Relaxed structures: WMoSi4

Films of WMoSi4 were cut with (010) or (100) faces. Each has the bulk's composition, and bare surfaces. Indices refer to the conventional cell of the ordered crystal (Cmmm). On the tetragonal axes of the simpler crystal in which Mo and W aren't told apart, (010) is of the type {001} and (100) is of the type {110}. The in-plane lattice was held at the bulk's, and all atoms relaxed.

WMoSi4 (Cmmm), relaxed in LDA:
{"group": "Cmmm", "cell": {"a": 4.497, "b": 7.775, "c": 4.497}, "sites": [["Mo", "2a", 0, 0, 0], ["Si", "4i", 0, 0.3348, 0], ["Si", "4j", 0, 0.1649, 0.5], ["W", "2c", 0, 0.5, 0.5]]}

The (010) surface of WMoSi4 (Cmmm), 11.7 Å film, relaxed in LDA:
18
Lattice="4.4966 0 0 0 4.4972 0 0 0 23.3433" pbc="T T F"
Si 0 0 6.599
Si 2.248 2.249 6.589
W 2.248 0 7.803
Mo 0 2.249 7.817
Si 0 0 9.084
Si 2.248 2.249 9.079
Si 2.248 0 10.374
Si 0 2.249 10.372
Mo 0 0 11.672
W 2.248 2.249 11.672
Si 2.248 0 12.969
Si 0 2.249 12.971
Si 0 0 14.259
Si 2.248 2.249 14.265
W 2.248 0 15.541
Mo 0 2.249 15.526
Si 0 0 16.745
Si 2.248 2.249 16.754

The (100) surface of WMoSi4 (Cmmm), 11.2 Å film, relaxed in LDA:
30
Lattice="4.4966 0 0 0 7.7752 0 0 0 21.994" pbc="T T F"
Si 0 1.255 6.483
Si 2.248 2.627 6.487
Si 2.248 5.148 6.487
Si 0 6.52 6.483
W 2.248 0 6.607
Mo 0 3.888 6.598
Si 2.248 1.282 8.735
Si 0 2.605 8.729
Si 0 5.17 8.729
Si 2.248 6.493 8.735
Mo 0 0 8.779
W 2.248 3.888 8.772
W 2.248 0 10.997
Si 0 1.298 10.997
Si 2.248 2.595 10.997
Mo 0 3.888 10.997
Si 2.248 5.18 10.997
Si 0 6.477 10.997
Mo 0 0 13.215
W 2.248 3.888 13.222
Si 2.248 1.282 13.259
Si 0 2.605 13.265
Si 0 5.17 13.265
Si 2.248 6.493 13.259
W 2.248 0 15.387
Mo 0 3.888 15.396
Si 0 1.255 15.511
Si 2.248 2.627 15.507
Si 2.248 5.148 15.507
Si 0 6.52 15.511
